Relaxed structures: InBNAs

Hydrostatic pressure was applied to InBNAs. The atoms and the lattice relaxed at each pressure.

InBNAs (P3m1), at 0.5 GPa, relaxed in rev-vdW-DF2 (VASP):
{"group": "P3m1", "cell": {"a": 2.968, "c": 15.465}, "sites": [["As", "1c", "2/3", "1/3", 0.1063], ["As", "1c", "2/3", "1/3", 0.5348], ["B", "1a", 0, 0, 0.0306], ["B", "1a", 0, 0, 0.9202], ["In", "1a", 0, 0, 0.3019], ["In", "1a", 0, 0, 0.7466], ["N", "1b", "1/3", "2/3", 0.4691], ["N", "1b", "1/3", "2/3", 0.8902]]}

InBNAs (P3m1), at 1 GPa, relaxed in rev-vdW-DF2 (VASP):
{"group": "P3m1", "cell": {"a": 2.963, "c": 15.369}, "sites": [["As", "1c", "2/3", "1/3", 0.107], ["As", "1c", "2/3", "1/3", 0.5353], ["B", "1a", 0, 0, 0.0309], ["B", "1a", 0, 0, 0.9198], ["In", "1a", 0, 0, 0.3032], ["In", "1a", 0, 0, 0.745], ["N", "1b", "1/3", "2/3", 0.4688], ["N", "1b", "1/3", "2/3", 0.89]]}

InBNAs (P3m1), at 2 GPa, relaxed in rev-vdW-DF2 (VASP):
{"group": "P3m1", "cell": {"a": 2.954, "c": 15.214}, "sites": [["As", "1c", "2/3", "1/3", 0.1081], ["As", "1c", "2/3", "1/3", 0.5361], ["B", "1a", 0, 0, 0.0313], ["B", "1a", 0, 0, 0.919], ["In", "1a", 0, 0, 0.3054], ["In", "1a", 0, 0, 0.7424], ["N", "1b", "1/3", "2/3", 0.4682], ["N", "1b", "1/3", "2/3", 0.8895]]}
